BeHg3Zn2Se6 (Cm)

BeHg3Zn2Se6 was built from BeHg3Zn2S6 (Cm; itself made from ZnS by substitution) by replacing S by Se.

How was it computed?
Structure relaxed by r2SCAN in the program VASP. Relaxed separately: PBEsol (GPAW) and the machine-learned potential PET-MAD-S 1.6+D3(BJ).

Computing times, on virtual CPUs of a shared Intel Xeon server
Method | k-points | One run
r2SCAN (VASP) | 7×4×7 | not given
PBEsol (GPAW) | 7×4×7 | 6.8 min on 8 CPUs
PET-MAD-S 1.6+D3(BJ) | n/a | under 1 s on 1 CPU
One run is the wall time to compute the 12-atom cell from scratch, at fixed geometry with those k-points, plus any analysis of its bands, orbitals and charges, which differs between methods.

Spin-orbit coupling is left out of the properties listed below, though the crystal holds Hg.

Where are the atoms?
The crystal is monoclinic (Cm). Its primitive cell in POSCAR format:
BeHg3Zn2Se6
1.0
0 4.1158 0
-2.3875 0 6.7335
8.4482 -2.0579 6.766
Be Se Zn Hg
1 6 2 3
Direct
0.1689 0.4986 0.3379
0.3699 0.6124 0.7398
0.7049 0.6155 0.4097
0.0597 0.6073 0.1194
0.8738 0.1447 0.7477
0.198 0.1552 0.396
0.5518 0.1147 0.1037
0.6698 0.9963 0.3395
0.8261 0.5057 0.6523
0.0009 0.993 0.0018
0.3263 0.004 0.6526
0.4998 0.5027 0.9996

What does the calculation predict?
Band gap (eV): r2SCAN gives 0.37, PBEsol gives 0.00
Formation energy (eV/atom): r2SCAN gives −0.487, PBEsol gives −0.405, PET-MAD-S 1.6+D3(BJ) gives −0.500
Volume per atom (Å³): r2SCAN gives 25.05, PBEsol gives 24.56, PET-MAD-S 1.6+D3(BJ) gives 24.64
Bulk modulus (GPa): PET-MAD-S 1.6+D3(BJ) gives 56

In r2SCAN the gap is direct; the valence edge is mainly Se p; the conduction edge is mainly Hg s and Se s.

What is known of its stability?
At 0 K, PET-MAD-S 1.6+D3(BJ) finds no imaginary vibration in a supercell of 24 atoms.